Relaxed structures: Ga3AsP2

In Ga3AsP2, one Ga atom in 12 (site 2 of 3) was replaced by Si, Cd or Sn. All runs used one cell of 24 atoms, in which the atoms and the lattice relaxed.

Ga3AsP2 (P21), relaxed in PBEsol:
{"group": "P2_1", "cell": {"a": 3.884, "b": 6.402, "c": 10.268, "beta": 100.89}, "sites": [["As", "2a", 0.1112, 0.6267, 0.2229], ["Ga", "2a", 0.1113, 0.0093, 0.2223], ["Ga", "2a", 0.2249, 0.4942, 0.4499], ["Ga", "2a", 0.4472, 0.9949, 0.8941], ["P", "2a", 0.2221, 0.1238, 0.4441], ["P", "2a", 0.4439, 0.6264, 0.8882]]}

Si substituting for Ga (site 2 of 3) in Ga3AsP2 (P21), 1 in 12, relaxed in PBEsol:
24
Lattice="3.9532 0.0007 6.3385 3.9534 -0.0045 -6.3386 1.9717 9.9564 0.0041" pbc="T T T"
P 3.953 4.438 -3.976
As 5.937 7.777 -3.946
Ga 3.957 2.214 -3.252
Ga 5.91 5.452 -3.129
Ga 3.924 8.896 -3.136
As 3.955 2.213 -0.818
P 1.991 5.518 -0.755
P 5.911 5.509 -0.768
P 3.946 8.825 -0.783
P 7.905 8.82 -0.776
Ga 5.922 7.743 -0.065
Ga 2.001 1.065 0
Ga 5.903 1.063 0.013
Ga 7.901 4.509 0.003
Ga 1.975 7.754 -0.045
Ga 3.953 4.467 0.06
P 2.013 1.185 2.377
P 5.894 1.178 2.389
P 3.949 4.361 2.441
As 5.912 7.727 2.377
Si 3.951 2.175 3.079
Ga 5.946 5.428 3.223
Ga 3.973 8.919 3.213
As 3.95 2.202 5.486

Cd substituting for Ga (site 2 of 3) in Ga3AsP2 (P21), 1 in 12, relaxed in PBEsol:
24
Lattice="3.878 -0.0004 6.4593 3.8789 0.0023 -6.4599 1.9416 10.1599 -0.0023" pbc="T T T"
As 5.802 7.865 -4.068
P 3.88 4.509 -3.994
Ga 3.879 2.243 -3.264
Ga 5.831 5.588 -3.196
Ga 3.902 9.089 -3.187
As 3.876 2.264 -0.794
P 1.92 5.652 -0.823
P 5.842 5.655 -0.816
P 3.88 9.023 -0.825
P 7.758 9.027 -0.834
Ga 1.937 7.891 -0.071
Ga 5.823 7.899 -0.064
Ga 3.88 4.61 0.003
Ga 1.906 1.054 0.064
Ga 5.848 1.057 0.056
Ga 7.76 4.571 0.088
P 1.859 1.049 2.394
P 5.895 1.066 2.386
P 3.887 4.643 2.354
As 5.837 7.918 2.4
Cd 3.875 2.294 3.153
Ga 5.813 5.621 3.254
Ga 3.858 9.055 3.26
As 3.878 2.294 5.71

Sn substituting for Ga (site 2 of 3) in Ga3AsP2 (P21), 1 in 12, relaxed in PBEsol:
24
Lattice="3.9757 0.0094 6.4032 3.9753 -0.0069 -6.403 1.991 10.1196 0.0129" pbc="T T T"
P 3.971 4.512 -3.959
As 5.965 7.851 -4.008
Ga 3.972 2.281 -3.205
Ga 5.946 5.57 -3.153
Ga 4 9.001 -3.159
P 1.984 5.618 -0.779
P 5.971 5.623 -0.778
P 3.976 8.96 -0.799
P 7.954 8.955 -0.792
As 3.974 2.246 -0.743
As 7.952 2.281 -0.715
Ga 1.994 7.868 -0.061
Ga 5.961 7.873 -0.057
Ga 1.97 1.046 0.004
Ga 5.979 1.047 -0.003
Ga 3.979 4.593 0.009
Ga 7.95 4.609 0.064
P 1.823 1.07 2.366
P 6.131 1.075 2.358
P 3.984 4.654 2.383
As 5.968 7.907 2.401
Sn 3.981 2.218 3.067
Ga 5.985 5.606 3.252
Ga 3.957 8.997 3.254
